Relaxed structures: RuCo2NiSi8

A uniaxial stress strained RuCo2NiSi8 along [0001]. Positive strain is tensile. The atoms and the rest of the lattice relaxed, so that the only stress is the imposed one.

RuCo2NiSi8 (R3m), -1% uniaxial strain along [0001], relaxed in PBE (VASP):
{"group": "R3m", "cell": {"a": 3.82, "c": 38.28}, "sites": [["Co", "3a", 0, 0, 0.0004], ["Co", "3a", 0, 0, 0.2533], ["Ni", "3a", 0, 0, 0.7467], ["Ru", "3a", 0, 0, 0.4992], ["Si", "3a", 0, 0, 0.0596], ["Si", "3a", 0, 0, 0.1945], ["Si", "3a", 0, 0, 0.3132], ["Si", "3a", 0, 0, 0.4351], ["Si", "3a", 0, 0, 0.5656], ["Si", "3a", 0, 0, 0.6849], ["Si", "3a", 0, 0, 0.8078], ["Si", "3a", 0, 0, 0.9397]]}

RuCo2NiSi8 (R3m), -2% uniaxial strain along [0001], relaxed in PBE (VASP):
{"group": "R3m", "cell": {"a": 3.833, "c": 37.893}, "sites": [["Co", "3a", 0, 0, 0.7468], ["Co", "3a", 0, 0, 0.9997], ["Ni", "3a", 0, 0, 0.2533], ["Ru", "3a", 0, 0, 0.5006], ["Si", "3a", 0, 0, 0.0608], ["Si", "3a", 0, 0, 0.1917], ["Si", "3a", 0, 0, 0.3153], ["Si", "3a", 0, 0, 0.4341], ["Si", "3a", 0, 0, 0.5651], ["Si", "3a", 0, 0, 0.6865], ["Si", "3a", 0, 0, 0.806], ["Si", "3a", 0, 0, 0.9401]]}

RuCo2NiSi8 (R3m), -3% uniaxial strain along [0001], relaxed in PBE (VASP):
{"group": "R3m", "cell": {"a": 3.847, "c": 37.507}, "sites": [["Co", "3a", 0, 0, 0.0003], ["Co", "3a", 0, 0, 0.2531], ["Ni", "3a", 0, 0, 0.7468], ["Ru", "3a", 0, 0, 0.4995], ["Si", "3a", 0, 0, 0.0603], ["Si", "3a", 0, 0, 0.1933], ["Si", "3a", 0, 0, 0.3137], ["Si", "3a", 0, 0, 0.4348], ["Si", "3a", 0, 0, 0.5661], ["Si", "3a", 0, 0, 0.6844], ["Si", "3a", 0, 0, 0.8089], ["Si", "3a", 0, 0, 0.9387]]}

RuCo2NiSi8 (R3m), -3% uniaxial strain along [0001], other dimensions held, relaxed in PBE (VASP):
{"group": "R3m", "cell": {"a": 3.808, "c": 37.507}, "sites": [["Co", "3a", 0, 0, 0.7468], ["Co", "3a", 0, 0, 0.9997], ["Ni", "3a", 0, 0, 0.2533], ["Ru", "3a", 0, 0, 0.5006], ["Si", "3a", 0, 0, 0.0609], ["Si", "3a", 0, 0, 0.1916], ["Si", "3a", 0, 0, 0.3154], ["Si", "3a", 0, 0, 0.434], ["Si", "3a", 0, 0, 0.5652], ["Si", "3a", 0, 0, 0.6864], ["Si", "3a", 0, 0, 0.8062], ["Si", "3a", 0, 0, 0.9399]]}
